Relaxed structures: Ca4TiN4

In Ca4TiN4, one N atom in 16 (site 2 of 4) was replaced by P or As. All runs used one cell of 36 atoms, in which the atoms and the lattice relaxed.

Ca4TiN4 (P-1), relaxed in HSE06:
{"group": "P-1", "cell": {"a": 5.966, "b": 5.999, "c": 8.958, "alpha": 71.67, "beta": 79.66, "gamma": 68.01}, "sites": [["Ca", "2i", 0.2304, 0.4188, 0.3226], ["Ca", "2i", 0.237, 0.9539, 0.1054], ["Ca", "2i", 0.2605, 0.77, 0.518], ["Ca", "2i", 0.27, 0.5195, 0.9272], ["N", "2i", 0.0297, 0.292, 0.8889], ["N", "2i", 0.1212, 0.1658, 0.572], ["N", "2i", 0.481, 0.3648, 0.6961], ["N", "2i", 0.4858, 0.8255, 0.8634], ["Ti", "2i", 0.2834, 0.1527, 0.7435]]}

P substituting for N (site 2 of 4) in Ca4TiN4 (P-1), 1 in 16, relaxed in HSE06:
36
Lattice="-3.7981 5.5798 0.1114 -0.5138 -2.9532 8.6703 8.2083 5.5109 0.1898" pbc="T T T"
Ca -0.378 2.875 0.746
Ca 1.784 8.372 0.859
Ca -2.219 5.6 0.982
N 1.587 4.217 1.125
Ca 3.678 5.543 1.146
N -0.089 6.818 1.248
N 3.8 9.746 1.282
N 5.924 6.827 1.379
Ti 6.545 5.26 2.399
Ti 0.611 5.368 2.354
Ca 2.937 2.921 2.713
N 4.959 4.196 2.749
N -1.022 4.272 2.717
Ca 5.042 8.482 2.822
N -0.728 0.072 3.803
N 1.848 5.962 3.769
Ca -0.666 2.424 4.267
Ca -2.263 5.174 4.508
Ca 2.184 8.276 4.514
Ca 4.155 5.539 4.597
N 4.683 7.883 5.136
P 1.881 2.155 5.213
Ca 0.931 5.127 5.899
Ca -1.215 -0.289 6.113
N -1.113 3.912 6.226
N 5.005 3.907 6.296
Ti -2.66 2.849 6.614
Ti 3.482 2.873 6.818
N 0.112 -1.576 7.687
N -1.974 1.371 7.698
N 4.105 1.371 7.793
Ca 0.24 2.669 7.886
N 2.435 3.989 7.934
Ca 2.138 -0.13 7.959
Ca 6.243 2.622 8.066
Ca 4.357 5.377 8.281

P substituting for N (site 2 of 4) in Ca4TiN4 (P-1), 1 in 16, relaxed in PBEsol:
36
Lattice="-3.7739 5.5392 0.1012 -0.5022 -2.9407 8.6122 8.1687 5.4789 0.1943" pbc="T T T"
Ca -0.378 2.848 0.739
Ca 1.782 8.311 0.856
Ca -2.212 5.567 0.977
N 1.585 4.184 1.108
Ca 3.663 5.512 1.141
N -0.09 6.777 1.225
N 3.786 9.68 1.252
N 5.891 6.793 1.357
Ti 0.608 5.329 2.341
Ti 6.516 5.233 2.382
Ca 2.917 2.902 2.695
N -1.024 4.236 2.686
N 4.931 4.167 2.737
Ca 5.009 8.435 2.809
N -0.686 0.071 3.775
N 1.849 5.913 3.758
Ca -0.659 2.404 4.221
Ca -2.22 5.154 4.473
Ca 2.177 8.207 4.479
Ca 4.133 5.496 4.577
N 4.646 7.82 5.095
P 1.86 2.161 5.177
Ca 0.953 5.091 5.874
Ca -1.186 -0.295 6.062
N -1.088 3.881 6.172
N 5.004 3.883 6.256
Ti -2.637 2.818 6.561
Ti 3.477 2.842 6.762
N 0.121 -1.566 7.647
N 4.102 1.339 7.747
N -1.942 1.351 7.653
Ca 0.25 2.64 7.828
Ca 2.138 -0.132 7.907
N 2.433 3.954 7.893
Ca 6.229 2.591 7.997
Ca 4.354 5.336 8.219

P substituting for N (site 2 of 4) in Ca4TiN4 (P-1), 1 in 16, relaxed in r2SCAN:
36
Lattice="-3.7991 5.5809 0.1077 -0.5101 -2.957 8.6708 8.2187 5.5173 0.1938" pbc="T T T"
Ca -0.38 2.874 0.745
Ca 1.79 8.376 0.86
Ca -2.224 5.604 0.984
N 1.594 4.218 1.119
Ca 3.683 5.551 1.148
N -0.091 6.827 1.239
N 3.81 9.75 1.272
N 5.927 6.839 1.372
Ti 6.553 5.267 2.397
Ti 0.612 5.371 2.355
Ca 2.939 2.927 2.714
N -1.027 4.27 2.714
N 4.963 4.198 2.752
Ca 5.048 8.496 2.827
N -0.715 0.069 3.802
N 1.86 5.965 3.776
Ca -0.668 2.423 4.264
Ca -2.254 5.179 4.509
Ca 2.195 8.278 4.512
Ca 4.163 5.54 4.602
N 4.688 7.882 5.135
P 1.883 2.161 5.212
Ca 0.945 5.13 5.91
Ca -1.208 -0.293 6.11
N -1.104 3.914 6.224
N 5.022 3.911 6.297
Ti -2.656 2.846 6.614
Ti 3.49 2.87 6.813
N 0.114 -1.575 7.695
N -1.963 1.366 7.705
N 4.118 1.364 7.799
Ca 0.246 2.667 7.885
N 2.441 3.992 7.94
Ca 2.147 -0.132 7.965
Ca 6.258 2.62 8.06
Ca 4.372 5.378 8.28

As substituting for N (site 2 of 4) in Ca4TiN4 (P-1), 1 in 16, relaxed in HSE06:
36
Lattice="-3.8072 5.594 0.1327 -0.5103 -2.925 8.7056 8.1985 5.5056 0.2092" pbc="T T T"
Ca -0.372 2.885 0.769
Ca 1.774 8.381 0.893
Ca -2.216 5.612 1.005
N 1.581 4.226 1.155
Ca 3.663 5.541 1.172
N -0.091 6.822 1.273
N 3.793 9.755 1.339
N 5.92 6.82 1.395
Ti 6.526 5.254 2.426
Ti 0.606 5.379 2.386
Ca 2.948 2.903 2.712
N -1.034 4.275 2.744
N 4.942 4.197 2.767
Ca 5.033 8.443 2.822
N -0.812 0.078 3.847
N 1.85 6.008 3.792
Ca -0.713 2.431 4.304
Ca -2.364 5.095 4.521
Ca 4.166 5.561 4.632
Ca 2.199 8.342 4.575
N 4.721 7.938 5.176
As 1.884 2.085 5.252
Ca 0.866 5.221 5.904
Ca -1.211 -0.233 6.179
N -1.119 3.943 6.282
N 5.012 3.949 6.357
Ti -2.657 2.887 6.674
Ti 3.497 2.918 6.891
N 0.121 -1.548 7.723
N -1.979 1.412 7.76
N 4.113 1.413 7.858
Ca 0.24 2.726 7.95
Ca 2.132 -0.085 7.973
N 2.438 4.024 8.003
Ca 6.246 2.657 8.135
Ca 4.347 5.419 8.344

As substituting for N (site 2 of 4) in Ca4TiN4 (P-1), 1 in 16, relaxed in PBEsol:
36
Lattice="-3.7815 5.5518 0.1306 -0.5034 -2.9026 8.651 8.1504 5.4689 0.2133" pbc="T T T"
Ca -0.37 2.856 0.77
Ca 1.764 8.315 0.897
Ca -2.208 5.579 1.01
N 1.576 4.193 1.145
Ca 3.64 5.509 1.164
N -0.097 6.781 1.26
N 3.773 9.682 1.316
N 5.877 6.779 1.366
Ti 6.487 5.222 2.404
Ti 0.602 5.342 2.382
Ca 2.921 2.885 2.708
N -1.039 4.236 2.723
N 4.905 4.164 2.75
Ca 4.998 8.383 2.8
N -0.8 0.071 3.83
N 1.858 5.969 3.785
Ca -0.722 2.408 4.274
Ca -2.346 5.052 4.495
Ca 2.207 8.291 4.548
Ca 4.155 5.527 4.608
N 4.706 7.883 5.134
As 1.852 2.069 5.227
Ca 0.886 5.187 5.886
Ca -1.185 -0.221 6.148
N -1.093 3.919 6.246
N 5.002 3.929 6.314
Ti -2.634 2.864 6.637
Ti 3.477 2.895 6.833
N 0.123 -1.528 7.688
N -1.949 1.398 7.733
N 4.094 1.397 7.82
Ca 2.129 -0.08 7.931
Ca 0.244 2.701 7.902
N 2.419 4.002 7.954
Ca 6.214 2.632 8.07
Ca 4.33 5.386 8.283

As substituting for N (site 2 of 4) in Ca4TiN4 (P-1), 1 in 16, relaxed in r2SCAN:
36
Lattice="-3.8076 5.5953 0.1321 -0.5087 -2.9255 8.7072 8.2048 5.5105 0.2124" pbc="T T T"
Ca -0.373 2.883 0.77
Ca 1.777 8.384 0.898
Ca -2.221 5.616 1.01
N 1.586 4.227 1.152
Ca 3.665 5.548 1.173
N -0.096 6.831 1.268
N 3.8 9.758 1.332
N 5.918 6.829 1.383
Ti 6.53 5.26 2.422
Ti 0.607 5.383 2.391
Ca 2.947 2.908 2.719
N -1.041 4.272 2.744
N 4.942 4.198 2.767
Ca 5.04 8.451 2.823
N 1.863 6.015 3.801
N -0.812 0.077 3.851
Ca -0.716 2.432 4.307
Ca -2.365 5.093 4.526
Ca 4.179 5.569 4.635
Ca 2.216 8.352 4.575
N 4.729 7.945 5.173
As 1.881 2.082 5.254
Ca 0.881 5.227 5.923
Ca -1.204 -0.23 6.184
N -1.109 3.947 6.286
N 5.025 3.955 6.355
Ti -2.654 2.887 6.679
Ti 3.498 2.918 6.883
N 0.121 -1.543 7.732
N -1.97 1.409 7.773
N 4.119 1.41 7.866
Ca 2.138 -0.086 7.983
Ca 0.244 2.725 7.952
N 2.434 4.031 8.003
Ca 6.252 2.656 8.129
Ca 4.354 5.422 8.343
